Crystal record: Al3GaPAsSb2 (Amm2)

This crystal was derived from Ga4PAsSb2 (Amm2; itself made from GaP by substitution) by replacing 75% of the Ga by Al in an ordered pattern.

Our DFT code relaxed the cell in r2SCAN, with our DFT code's soft PAW datasets, plane waves to 500 eV, Gaussian smearing of 0.02 eV. A copy was also relaxed with the hybrid HSE06 (VASP) and PBEsol (our DFT code).

Computing times, on virtual CPUs of a shared Intel Xeon server
Method | k-points | One run
r2SCAN (our DFT code) | 6×4×4 | 1.7 min on 1 CPU
PBEsol (our DFT code) | 6×4×4 | 49 s on 1 CPU
r2SCAN+D4 (our DFT code) | 6×4×4 | 52 s on 1 CPU
TM (VASP) | 6×4×4 | not given
HSE03 (our DFT code) | 4×2×2 | 81 s on 1 CPU
HSE06 (VASP) | 4×2×2 | not given
One run is the wall time to compute the 8-atom cell from scratch, at fixed geometry with those k-points, plus any analysis of its bands, orbitals and charges, which differs between methods. Semilocal runs correct the energies, forces and stresses of HSE03 (our DFT code) and HSE06 (VASP) for a coarse k-mesh, and a single run's time leaves them out.

Spin-orbit coupling is left out of the properties listed below, though the crystal holds Sb. The formation energy's elemental references include orthorhombic P. The HSE06 k-mesh is coarse, which can put its gap about 0.05 eV off.

The crystal is orthorhombic (Amm2). Its primitive cell in POSCAR format:
Al3GaPAsSb2
1.0
4.1503 0 0
0 4.1464 5.8764
0 -4.1464 5.8764
P Al Ga As Sb
1 3 1 1 2
Direct
0 0.3758 0.3758
0 0.5056 0.0179
0.5 0.9888 0.9888
0 0.0179 0.5056
0.5 0.4888 0.4888
0 0.8734 0.8734
0.5 0.8759 0.3738
0.5 0.3738 0.8759

Property | r2SCAN | HSE06 | PBEsol
Band gap (eV) | 0.64 | 1.01 | 0.27
Formation energy (eV/atom) | −0.384 | −0.391 | −0.236
Volume per atom (Å³) | 25.28 | 25.24 | 25.09
Bulk modulus (GPa) | n/a | n/a | 63

In r2SCAN the gap is direct; the valence edge is mainly Sb p.

At 0 K, r2SCAN finds no imaginary vibration at the zone centre. Its r2SCAN energy of mixing from Ga4PAsSb2 and Al4PAsSb2 in the Amm2 structure is +7 meV/atom.